Relaxed structures: K2Sb2SeTe3

One point defect at a time was put into K2Sb2SeTe3: Se-on-Sb antisite (site 1 of 2); Se-on-Te antisite (site 2 of 3); H interstitial. The perfect cell has 32 atoms. Its lattice was held, and the atoms relaxed.

K2Sb2SeTe3 (P1), relaxed in r2SCAN (our DFT code):
32
Lattice="-7.3255 7.0619 -0.107 9.2985 2.9651 -6.541 -10.5677 -3.8352 -6.665" pbc="T T T"
K -1.297 -0.863 -13.188
Te -4.261 2.302 -10.18
Sb -5.046 6.513 -10.078
Sb -4.519 -0.483 -10.029
Te -7.276 -0.905 -9.8
K -7.662 2.597 -9.794
Te -1.006 6.026 -9.791
Te -7.804 6.091 -9.849
K -0.864 2.531 -9.736
Te -11.074 -0.363 -7.033
Te -4.276 -0.428 -6.976
Te 1.994 6.503 -6.967
Te -4.804 6.568 -7.025
Sb -7.037 -0.929 -6.664
K -11.123 3.169 -6.696
Sb -0.767 6.002 -6.655
Sb -7.565 6.067 -6.713
K 2.473 3.038 -6.581
K -4.325 3.103 -6.639
Se -14.508 3.587 -6.565
Sb 6.031 5.936 -6.597
Se -7.71 3.521 -6.508
Se 5.886 3.391 -6.392
Se -0.912 3.456 -6.45
Te -6.761 -0.729 -3.581
Te -0.491 6.202 -3.573
Te -7.289 6.268 -3.631
Sb -7.547 3.483 -3.48
Sb -0.749 3.417 -3.422
Te -3.506 2.995 -3.192
K -3.892 6.497 -3.187
K -3.364 -0.499 -3.138

K2Sb2SeTe3 (P1), relaxed in r2SCAN+rVV10 (our DFT code):
32
Lattice="-7.1868 6.9078 -0.1259 9.1426 2.9395 -6.5002 -10.3819 -3.7473 -6.5862" pbc="T T T"
K -1.284 -0.795 -13.066
Te -4.169 2.327 -10.085
Sb -4.408 -0.463 -9.95
Sb -4.917 6.39 -10.023
Te -7.677 5.959 -9.787
Te -7.168 -0.894 -9.714
K -7.512 2.537 -9.71
K -0.834 2.482 -9.657
Te -0.999 5.904 -9.734
Te -4.663 6.465 -6.97
Te -4.154 -0.388 -6.897
Te -10.832 -0.332 -6.95
Te 2.015 6.41 -6.917
Sb -7.433 5.994 -6.674
Sb -6.924 -0.859 -6.601
K -10.936 3.118 -6.639
K -4.258 3.063 -6.586
Sb -0.755 5.938 -6.621
Sb 5.923 5.883 -6.568
K 2.42 3.007 -6.533
Se -7.587 3.443 -6.462
Se -14.265 3.499 -6.515
Se 5.769 3.333 -6.356
Se -0.909 3.388 -6.409
Te -0.465 6.13 -3.552
Te -7.143 6.185 -3.605
Te -6.634 -0.667 -3.532
Sb -7.382 3.395 -3.47
Sb -0.704 3.34 -3.417
Te -3.464 2.909 -3.181
K -3.808 6.34 -3.177
K -3.299 -0.513 -3.104

K2Sb2SeTe3 (P1), relaxed in LDA (CP2K):
32
Lattice="-6.95 6.751 0.0686 8.8745 2.7254 -6.6138 -9.8176 -3.6118 -6.3971" pbc="T T T"
Te -3.857 2.323 -10.022
Sb -4.022 -0.483 -9.813
Sb -4.561 6.165 -9.816
Te -0.929 5.528 -9.666
Te -6.8 -1.016 -9.592
Te -7.34 5.632 -9.595
K -0.652 2.211 -9.412
K -7.063 2.314 -9.341
Te 2.128 6.226 -6.854
Te -3.743 -0.318 -6.78
Te -4.283 6.329 -6.783
Te -10.154 -0.215 -6.709
K 2.43 2.908 -6.568
Sb -0.666 5.72 -6.591
Sb -6.537 -0.824 -6.517
K -3.981 3.011 -6.496
Sb -7.077 5.824 -6.52
K -10.391 3.115 -6.425
Se 5.635 3.066 -6.353
Se -0.776 3.17 -6.281
Se -7.186 3.273 -6.21
Se -13.597 3.377 -6.139
Te -0.45 6.039 -3.553
Te -6.321 -0.506 -3.479
Te -6.86 6.142 -3.482
Sb -0.615 3.232 -3.345
Sb -7.025 3.336 -3.273
Te -3.393 2.7 -3.124
K -3.116 -0.618 -2.87
K -3.656 6.03 -2.873
K -0.034 0.079 -0.025
Sb -3.13 2.892 -0.049

A neutral Se-on-Sb antisite (site 1 of 2) in K2Sb2SeTe3 (P1), 32-atom cell, spin-polarized, relaxed in r2SCAN (our DFT code):
32
Lattice="-7.3255 7.0619 -0.107 9.2985 2.9651 -6.541 -10.5677 -3.8352 -6.665" pbc="T T T"
Te -4.265 2.27 -10.176
Sb -4.598 -0.505 -9.99
K -7.698 2.597 -9.927
Sb -4.692 6.58 -9.877
Te -7.362 -0.873 -9.766
K -0.853 2.543 -9.75
Te -0.974 6.046 -9.821
Te -7.489 6.089 -9.59
Te -11.113 -0.347 -7.059
Te -4.372 -0.458 -6.975
Te -4.256 6.55 -7
Te 1.933 6.524 -6.953
Se -7.404 5.678 -6.875
Sb -0.976 6.042 -6.765
K -11.232 3.169 -6.719
Sb -7.134 -0.94 -6.624
K 2.421 2.993 -6.557
K -4.384 3.07 -6.635
Se -7.76 3.396 -6.631
Sb 5.989 5.924 -6.605
Se -1.006 3.505 -6.488
Se -14.623 3.594 -6.501
Se 5.838 3.384 -6.418
Te -7.288 6.269 -3.768
Te -0.583 6.302 -3.642
Te -6.707 -0.67 -3.538
Sb -0.801 3.512 -3.461
Sb -7.479 3.541 -3.316
K -3.317 -0.446 -3.179
Te -3.548 3.044 -3.196
K -3.956 6.531 -3.066
K -0.095 0.02 -0.037

A neutral Se-on-Sb antisite (site 1 of 2) in K2Sb2SeTe3 (P1), 32-atom cell, spin-polarized, relaxed in PBEsol (our DFT code):
32
Lattice="-7.0801 6.9262 -0.0346 8.9092 2.7605 -6.5274 -10.1323 -3.7467 -6.741" pbc="T T T"
K -1.354 -0.923 -13.022
Te -4.141 2.144 -10.353
Sb -4.46 -0.631 -10.096
Sb -4.548 6.384 -9.896
Te -7.237 -1.015 -9.789
K -7.458 2.401 -9.803
Te -1.062 5.708 -9.821
K -0.857 2.292 -9.584
Te -7.316 5.821 -9.535
Te -10.624 -0.289 -7.19
Te -4.128 -0.422 -7.12
Te 2.026 6.348 -7.026
Te -4.061 6.406 -6.985
Sb -0.969 5.935 -6.817
Sb -6.89 -0.838 -6.697
K -4.209 2.999 -6.699
K -10.786 3.143 -6.732
Se -7.112 5.446 -6.745
Sb 5.627 5.661 -6.663
K 2.267 2.871 -6.552
Se -7.469 3.137 -6.497
Se 5.519 3.113 -6.385
Se -0.994 3.406 -6.437
Se -14.082 3.558 -6.364
Te -6.947 6.002 -3.897
Te -0.653 6.302 -3.714
Te -6.42 -0.506 -3.646
Sb -0.753 3.496 -3.47
Sb -7.127 3.274 -3.379
Te -3.497 2.864 -3.234
K -3.116 -0.532 -3.06
K -3.847 6.234 -2.708

A neutral Se-on-Sb antisite (site 1 of 2) in K2Sb2SeTe3 (P1), 32-atom cell, spin-polarized, relaxed in r2SCAN+rVV10 (our DFT code):
32
Lattice="-7.1868 6.9078 -0.1259 9.1426 2.9395 -6.5002 -10.3819 -3.7473 -6.5862" pbc="T T T"
Te -4.187 2.318 -10.09
Sb -4.473 -0.466 -9.911
K -7.564 2.546 -9.861
Te -0.948 5.919 -9.79
Sb -4.589 6.467 -9.83
Te -7.234 -0.866 -9.657
K -0.827 2.49 -9.703
Te -7.384 5.973 -9.541
Te -10.876 -0.323 -6.993
Te -4.225 -0.407 -6.889
Te -4.129 6.449 -6.924
Te 1.991 6.414 -6.927
Se -7.293 5.573 -6.818
Sb -0.965 5.973 -6.759
K -11.034 3.119 -6.675
K -4.329 3.043 -6.587
Se -7.645 3.283 -6.578
Sb 5.868 5.873 -6.588
Sb -6.995 -0.832 -6.54
K 2.341 2.949 -6.48
K 9.024 2.953 -6.489
Se -1.005 3.435 -6.465
Se 5.703 3.329 -6.372
Se -14.37 3.54 -6.403
Te -7.129 6.173 -3.766
Te -0.57 6.239 -3.648
Te -6.577 -0.593 -3.466
Sb -0.751 3.441 -3.472
Sb -7.291 3.434 -3.322
Te -3.496 2.943 -3.197
K -3.243 -0.473 -3.133
K -3.87 6.36 -2.997

A neutral Se-on-Sb antisite (site 1 of 2) in K2Sb2SeTe3 (P1), 32-atom cell, spin-polarized, relaxed in LDA (CP2K) (doubtful):
32
Lattice="-6.95 6.751 0.0686 8.8745 2.7254 -6.6138 -9.8176 -3.6118 -6.3971" pbc="T T T"
K -1.029 -0.823 -12.904
Te -3.908 2.305 -10.06
Sb -4.08 -0.496 -9.797
Te -0.927 5.585 -9.699
Sb -4.344 6.241 -9.67
Te -6.859 -0.985 -9.534
K -0.676 2.276 -9.458
K -7.145 2.356 -9.506
Te -7.15 5.704 -9.333
Te 2.21 6.226 -6.903
Te -3.787 -0.355 -6.79
Te -10.198 -0.224 -6.748
Sb -0.836 5.819 -6.688
Te -3.885 6.277 -6.723
K -3.995 2.968 -6.553
Sb -6.587 -0.758 -6.469
K 2.37 2.839 -6.528
K -10.423 3.109 -6.45
Se -6.972 5.379 -6.547
Se 5.571 3.032 -6.39
Se -7.19 3.047 -6.273
Se -0.834 3.281 -6.329
Se -13.651 3.452 -6.029
Te -6.825 6.016 -3.693
Te -0.574 6.193 -3.62
Te -6.284 -0.429 -3.41
Sb -0.633 3.377 -3.386
Te -3.388 2.748 -3.178
Sb -6.953 3.266 -3.183
K -3.05 -0.551 -2.932
K -3.719 6.045 -2.688
Sb -3.212 2.858 -0.097

A neutral Se-on-Te antisite (site 2 of 3) in K2Sb2SeTe3 (P1), 32-atom cell, relaxed in r2SCAN (our DFT code):
32
Lattice="-7.3255 7.0619 -0.107 9.2985 2.9651 -6.541 -10.5677 -3.8352 -6.665" pbc="T T T"
Te -4.19 2.288 -10.145
Sb -5.001 6.52 -10.117
Sb -4.534 -0.488 -9.988
Te -7.765 6.104 -9.87
K -0.712 2.54 -9.794
K -7.641 2.622 -9.831
Te -1.006 6.023 -9.806
Te -7.297 -0.863 -9.708
Te -11.081 -0.378 -7.032
Te 2.007 6.493 -6.978
Te -4.778 6.584 -7.036
Te -4.261 -0.43 -6.915
Sb -7.552 6.121 -6.754
K -11.102 3.163 -6.717
Sb -0.752 5.981 -6.658
Sb -7.013 -0.949 -6.558
K 2.478 3.025 -6.634
K -4.306 3.113 -6.626
Se -14.495 3.562 -6.567
K 9.256 2.955 -6.532
Se -0.896 3.435 -6.464
Se -7.702 3.576 -6.526
Sb 6.029 5.934 -6.548
Se 5.868 3.383 -6.337
Se -6.771 -0.942 -3.634
Te -0.509 6.183 -3.577
Te -7.391 6.352 -3.639
Sb -7.562 3.565 -3.509
Sb -0.779 3.4 -3.41
K -3.539 -0.51 -3.151
Te -3.542 3.011 -3.152
K -3.947 6.527 -3.234

A neutral Se-on-Te antisite (site 2 of 3) in K2Sb2SeTe3 (P1), 32-atom cell, relaxed in PBEsol (our DFT code):
32
Lattice="-7.0801 6.9262 -0.0346 8.9092 2.7605 -6.5274 -10.1323 -3.7467 -6.741" pbc="T T T"
Te -4.015 2.251 -10.248
Sb -4.838 6.166 -10.113
Sb -4.317 -0.535 -10.047
Te -1.092 5.711 -9.766
Te -7.632 5.805 -9.843
Te -7.084 -0.981 -9.747
K -0.661 2.314 -9.668
K -7.339 2.415 -9.65
Te -10.542 -0.327 -7.149
Te -4.557 6.432 -7.092
Te -3.99 -0.425 -7.011
Te 1.972 6.3 -6.992
Sb -7.349 5.987 -6.783
K -10.703 3.098 -6.722
Sb -0.796 5.792 -6.663
Sb -6.745 -0.987 -6.622
K -4.185 3.019 -6.62
Sb 5.731 5.724 -6.553
K 8.857 2.786 -6.536
K 2.337 2.906 -6.487
Se -13.969 3.381 -6.535
Se -7.453 3.451 -6.452
Se -0.92 3.242 -6.404
Se 5.597 3.174 -6.265
Se -6.468 -0.956 -3.783
Te -7.14 6.354 -3.693
Te -0.496 6.042 -3.62
Sb -7.257 3.561 -3.491
Sb -0.746 3.256 -3.413
Te -3.528 2.866 -3.116
K -3.818 6.284 -3.073
K -3.399 -0.568 -3.017

A neutral Se-on-Te antisite (site 2 of 3) in K2Sb2SeTe3 (P1), 32-atom cell, relaxed in r2SCAN+rVV10 (our DFT code):
32
Lattice="-7.1868 6.9078 -0.1259 9.1426 2.9395 -6.5002 -10.3819 -3.7473 -6.5862" pbc="T T T"
Sb -4.882 6.381 -10.059
Te -4.092 2.317 -10.042
Sb -4.419 -0.464 -9.905
K -7.487 2.567 -9.761
Te -7.652 5.976 -9.807
K -0.68 2.5 -9.723
Te -1.006 5.906 -9.748
Te -7.187 -0.848 -9.624
Te -4.644 6.473 -6.981
Te -10.833 -0.344 -6.95
Te 2.024 6.401 -6.93
Te -4.138 -0.39 -6.831
K -10.915 3.111 -6.66
Sb -7.427 6.043 -6.713
K 2.434 2.996 -6.602
K -4.243 3.068 -6.564
Sb -0.742 5.919 -6.622
Sb -6.898 -0.885 -6.492
K 9.091 2.938 -6.488
Se -14.249 3.466 -6.52
Se -7.58 3.493 -6.484
Sb 5.929 5.885 -6.513
Se -0.892 3.367 -6.422
Se 5.762 3.329 -6.297
Se -6.642 -0.897 -3.581
Te -0.483 6.113 -3.556
Te -7.249 6.265 -3.615
Sb -7.403 3.474 -3.505
Sb -0.733 3.324 -3.411
K -3.865 6.373 -3.232
K -3.472 -0.516 -3.1
Te -3.499 2.931 -3.134

A neutral Se-on-Te antisite (site 2 of 3) in K2Sb2SeTe3 (P1), 32-atom cell, relaxed in LDA (CP2K):
32
Lattice="-6.95 6.751 0.0686 8.8745 2.7254 -6.6138 -9.8176 -3.6118 -6.3971" pbc="T T T"
Te -3.776 2.331 -9.964
Sb -4.546 6.072 -9.856
Sb -4.034 -0.47 -9.765
Te -0.921 5.56 -9.672
Te -7.35 5.661 -9.606
Te -6.813 -0.952 -9.504
K -0.489 2.259 -9.526
K -7.035 2.364 -9.376
Te 2.131 6.215 -6.849
Te -4.27 6.323 -6.814
Te -3.725 -0.339 -6.711
Te -10.151 -0.236 -6.714
K 2.442 2.89 -6.581
Sb 5.754 5.633 -6.604
Sb -0.658 5.7 -6.586
Sb -7.081 5.872 -6.556
K -3.971 2.999 -6.47
Sb -6.505 -0.886 -6.382
K -10.376 3.092 -6.45
Se -0.763 3.145 -6.3
Se 5.635 3.076 -6.302
Se -13.585 3.299 -6.163
Se -7.18 3.328 -6.216
Se -6.315 -0.826 -3.53
Te -0.455 6.012 -3.55
Te -6.958 6.262 -3.486
Sb -0.649 3.212 -3.345
Sb -7.038 3.461 -3.281
Te -3.442 2.759 -3.07
K -3.704 6.097 -2.988
K -3.275 -0.581 -2.907
K -0.044 0.059 -0.043

A neutral H interstitial in K2Sb2SeTe3 (P1), 32-atom cell, relaxed in r2SCAN (our DFT code):
33
Lattice="-7.3255 7.0619 -0.107 9.2985 2.9651 -6.541 -10.5677 -3.8352 -6.665" pbc="T T T"
K -1.345 -0.811 -13.18
Te -4.256 2.414 -10.129
Sb -4.986 6.567 -9.918
Sb -4.274 -0.368 -9.84
K -7.681 2.663 -9.803
Te -1.046 6.109 -9.757
Te -7.771 6.152 -9.837
K -0.876 2.613 -9.7
Te -7.074 -0.82 -9.62
Te -11.197 -0.332 -6.985
Te -4.853 6.626 -6.974
Te -3.718 -0.387 -6.945
Te 1.945 6.56 -6.946
Sb -7.734 6.108 -6.786
Sb -6.897 -1.073 -6.653
K -11.142 3.165 -6.659
H -8.581 -0.58 -6.621
K -4.363 3.115 -6.6
Se -14.535 3.49 -6.562
Sb -0.826 6.045 -6.622
Sb 5.898 5.952 -6.553
K 2.423 3.089 -6.478
Se -7.776 3.569 -6.514
Se -0.962 3.502 -6.422
Se 5.807 3.423 -6.331
Te -7.376 6.389 -3.657
Te -6.795 -0.68 -3.578
Sb -7.593 3.606 -3.457
Te -0.523 6.228 -3.535
Sb -0.826 3.451 -3.361
K -3.946 6.566 -3.184
Te -3.593 3.075 -3.142
K -3.417 -0.421 -3.017

A neutral H interstitial in K2Sb2SeTe3 (P1), 32-atom cell, relaxed in PBEsol (our DFT code):
33
Lattice="-7.0801 6.9262 -0.0346 8.9092 2.7605 -6.5274 -10.1323 -3.7467 -6.741" pbc="T T T"
K -1.286 -0.893 -13.24
Te -4.12 2.359 -10.25
Sb -4.101 -0.432 -9.976
Sb -4.764 6.33 -9.967
Te -7.559 5.844 -9.817
Te -6.894 -0.962 -9.732
Te -1.087 5.732 -9.711
K -7.415 2.438 -9.632
K -0.875 2.317 -9.471
Te -3.555 -0.384 -7.037
Te -10.652 -0.258 -7.043
Te -4.509 6.431 -7.011
Te 1.95 6.345 -6.938
Sb -6.651 -0.981 -6.766
H -8.446 -0.582 -6.812
Sb -7.432 5.984 -6.795
K -4.233 2.998 -6.587
K -10.729 3.137 -6.642
Sb 5.56 5.743 -6.561
Sb -0.864 5.851 -6.627
K 2.29 2.923 -6.473
Se -13.992 3.437 -6.486
Se -7.496 3.45 -6.421
Se -0.972 3.31 -6.308
Se 5.545 3.214 -6.223
Te -6.533 -0.57 -3.713
Te -7.149 6.344 -3.694
Te -0.561 6.117 -3.566
Sb -7.245 3.55 -3.445
Sb -0.736 3.331 -3.342
Te -3.508 2.86 -3.097
K -3.86 6.281 -2.967
K -3.305 -0.561 -2.84

A neutral H interstitial in K2Sb2SeTe3 (P1), 32-atom cell, relaxed in r2SCAN+rVV10 (our DFT code):
33
Lattice="-7.1868 6.9078 -0.1259 9.1426 2.9395 -6.5002 -10.3819 -3.7473 -6.5862" pbc="T T T"
Te -4.176 2.457 -10.016
Sb -4.798 6.469 -9.878
Sb -4.153 -0.334 -9.799
K -7.553 2.577 -9.756
Te -7.584 5.996 -9.813
Te -1.036 5.946 -9.723
K -0.854 2.524 -9.602
Te -6.941 -0.819 -9.548
Te -10.984 -0.29 -6.884
Te -4.659 6.488 -6.926
Te 1.94 6.45 -6.91
Te -3.526 -0.346 -6.841
Sb -7.593 5.983 -6.799
Sb -6.746 -0.925 -6.579
H -8.431 -0.42 -6.555
K -10.963 3.134 -6.62
Sb -0.857 5.96 -6.611
K -4.321 3.038 -6.522
K 9.064 3.007 -6.498
Se -7.651 3.446 -6.493
Se -14.283 3.481 -6.491
Sb 5.761 5.917 -6.511
K 2.347 3.03 -6.403
Se -0.985 3.416 -6.37
Se 5.695 3.376 -6.239
Te -7.261 6.299 -3.674
Te -6.668 -0.585 -3.499
Sb -7.426 3.507 -3.455
Te -0.534 6.166 -3.533
Sb -0.778 3.38 -3.343
K -3.897 6.394 -3.155
Te -3.543 2.956 -3.108
K -3.362 -0.476 -2.927

A neutral H interstitial in K2Sb2SeTe3 (P1), 32-atom cell, relaxed in LDA (CP2K):
33
Lattice="-6.95 6.751 0.0686 8.8745 2.7254 -6.6138 -9.8176 -3.6118 -6.3971" pbc="T T T"
Te -3.906 2.399 -9.995
Sb -3.843 -0.403 -9.729
Sb -4.413 6.296 -9.727
Te -0.895 5.57 -9.644
Te -7.184 5.688 -9.591
Te -6.623 -0.945 -9.442
K -7.133 2.368 -9.382
K -0.704 2.248 -9.339
Te 2.138 6.209 -6.803
Te -3.213 -0.315 -6.735
Te -4.101 6.29 -6.714
Te -10.33 -0.194 -6.623
Sb 5.477 5.606 -6.642
Sb -7.129 5.811 -6.575
Sb -0.807 5.758 -6.586
Sb -6.404 -0.705 -6.466
H -8.218 -0.371 -6.517
K -4.028 2.94 -6.476
K -9.878 -3.516 -6.407
K 2.349 2.852 -6.428
K -10.41 3.129 -6.401
Se 5.551 3.073 -6.276
Se -0.858 3.222 -6.229
Se -7.214 3.271 -6.196
Se -13.603 3.525 -6.068
Te -0.551 6.1 -3.534
Te -6.944 6.219 -3.499
Te -6.365 -0.368 -3.405
Sb -0.646 3.295 -3.27
Sb -6.999 3.412 -3.222
Te -3.419 2.739 -3.082
K -3.164 -0.581 -2.787
K -3.743 6.076 -2.792
